Relaxed structures: Ta2O5

The amount of Zr in Ta2O5 was varied, by putting it in place of one Ta atom in cells of 28 and 14 atoms. In each cell the atoms and the lattice relaxed.

Ta2O5 (Cmmm), relaxed in LDA (VASP):
{"group": "Cmmm", "cell": {"a": 3.822, "b": 12.949, "c": 3.848}, "sites": [["O", "2a", 0, 0, 0], ["O", "4i", 0, 0.3146, 0], ["O", "4j", 0, 0.1503, 0.5], ["Ta", "4i", 0, 0.1463, 0]]}

Zr substituting for Ta in Ta2O5 (Cmmm), 12.5% Zr, relaxed in LDA (VASP):
28
Lattice="0 -7.7138 0 1.8419 3.8569 6.4593 -7.6759 3.8569 0.2104" pbc="T T T"
O -0.937 0 0.817
O -0.94 -3.857 0.941
O -4.784 -3.857 0.99
O -4.748 0 1.02
O -6.729 -1.925 1.441
O -2.805 -1.927 1.449
Ta -2.835 0 1.443
O -6.729 1.925 1.441
O -2.805 1.927 1.449
Ta -2.847 -3.857 1.452
Ta -6.668 0 1.543
Ta -6.667 3.857 1.531
O -6.553 0 3.421
O -2.83 0 3.356
O -6.557 3.857 3.362
O -2.921 3.857 3.365
O 0.582 -1.986 4.979
O 0.582 1.986 4.979
Ta 0.875 -3.857 5.133
Zr 0.862 0 5.141
Ta -2.966 0 5.245
O -3.02 -1.927 5.312
O -3.02 1.927 5.312
Ta -2.969 3.857 5.256
O -4.898 0 5.776
O -1.114 0 5.805
O -1.073 3.857 5.764
O -4.836 3.857 5.864

Zr substituting for Ta in Ta2O5 (Cmmm), 25% Zr, spin-polarized, relaxed in LDA (VASP):
14
Lattice="-3.8487 3.8704 -0.1041 -3.8487 -3.8704 -0.1041 2.204 0 6.5933" pbc="T T T"
O -4.832 0 0.738
O -0.989 0 0.868
Ta -6.786 0 1.19
O -2.911 -1.931 1.291
Ta -2.921 0 1.316
O -2.911 1.931 1.291
O -2.931 0 3.214
O 0.852 0 3.252
O -2.346 -1.878 4.905
O -2.346 1.878 4.905
Ta -2.589 0 5.145
Zr 1.259 0 5.219
O -4.452 0 5.664
O -0.703 0 5.803
